Relaxed structures: PdAgSb4

In PdAgSb4, every Ag atom was replaced by Ni, Cu or In. Each began in the structure of PdAgSb4, and the atoms and the lattice relaxed within its symmetry.

PdAgSb4 (P4/mmm), relaxed in PBEsol (VASP):
{"group": "P4/mmm", "cell": {"a": 4.699, "c": 6.674}, "sites": [["Ag", "1d", 0.5, 0.5, 0.5], ["Pd", "1a", 0, 0, 0], ["Sb", "4i", 0, 0.5, 0.2385]]}

PdAgSb4 (P4/mmm), relaxed in TM (VASP):
{"group": "P4/mmm", "cell": {"a": 4.689, "c": 6.666}, "sites": [["Ag", "1d", 0.5, 0.5, 0.5], ["Pd", "1a", 0, 0, 0], ["Sb", "4i", 0, 0.5, 0.2376]]}

PdNiSb4 (P4/mmm), relaxed in PBEsol (VASP):
{"group": "P4/mmm", "cell": {"a": 4.536, "c": 6.466}, "sites": [["Ni", "1d", 0.5, 0.5, 0.5], ["Pd", "1a", 0, 0, 0], ["Sb", "4i", 0, 0.5, 0.259]]}

PdNiSb4 (P4/mmm), relaxed in TM (VASP):
{"group": "P4/mmm", "cell": {"a": 4.519, "c": 6.447}, "sites": [["Ni", "1d", 0.5, 0.5, 0.5], ["Pd", "1a", 0, 0, 0], ["Sb", "4i", 0, 0.5, 0.2599]]}

PdCuSb4 (P4/mmm), relaxed in PBEsol (VASP):
{"group": "P4/mmm", "cell": {"a": 4.627, "c": 6.494}, "sites": [["Cu", "1d", 0.5, 0.5, 0.5], ["Pd", "1a", 0, 0, 0], ["Sb", "4i", 0, 0.5, 0.2505]]}

PdCuSb4 (P4/mmm), relaxed in TM (VASP):
{"group": "P4/mmm", "cell": {"a": 4.61, "c": 6.459}, "sites": [["Cu", "1d", 0.5, 0.5, 0.5], ["Pd", "1a", 0, 0, 0], ["Sb", "4i", 0, 0.5, 0.2517]]}

PdInSb4 (P4/mmm), relaxed in PBEsol (VASP):
{"group": "P4/mmm", "cell": {"a": 4.531, "c": 7.893}, "sites": [["In", "1d", 0.5, 0.5, 0.5], ["Pd", "1a", 0, 0, 0], ["Sb", "4i", 0, 0.5, 0.2127]]}

PdInSb4 (P4/mmm), relaxed in TM (VASP):
{"group": "P4/mmm", "cell": {"a": 4.518, "c": 7.815}, "sites": [["In", "1d", 0.5, 0.5, 0.5], ["Pd", "1a", 0, 0, 0], ["Sb", "4i", 0, 0.5, 0.2145]]}

PdInSb4 (P4/mmm), held on the lattice of PdAgSb4, relaxed in r2SCAN (VASP):
{"group": "P4/mmm", "cell": {"a": 4.743, "c": 6.761}, "sites": [["In", "1d", 0.5, 0.5, 0.5], ["Pd", "1a", 0, 0, 0], ["Sb", "4i", 0, 0.5, 0.2246]]}

PdInSb4 (P4/mmm), held on the lattice of PdAgSb4, relaxed in PBEsol (VASP):
{"group": "P4/mmm", "cell": {"a": 4.699, "c": 6.675}, "sites": [["In", "1d", 0.5, 0.5, 0.5], ["Pd", "1a", 0, 0, 0], ["Sb", "4i", 0, 0.5, 0.2265]]}

PdInSb4 (P4/mmm), held on the lattice of PdAgSb4, relaxed in TM (VASP):
{"group": "P4/mmm", "cell": {"a": 4.691, "c": 6.665}, "sites": [["In", "1d", 0.5, 0.5, 0.5], ["Pd", "1a", 0, 0, 0], ["Sb", "4i", 0, 0.5, 0.2264]]}
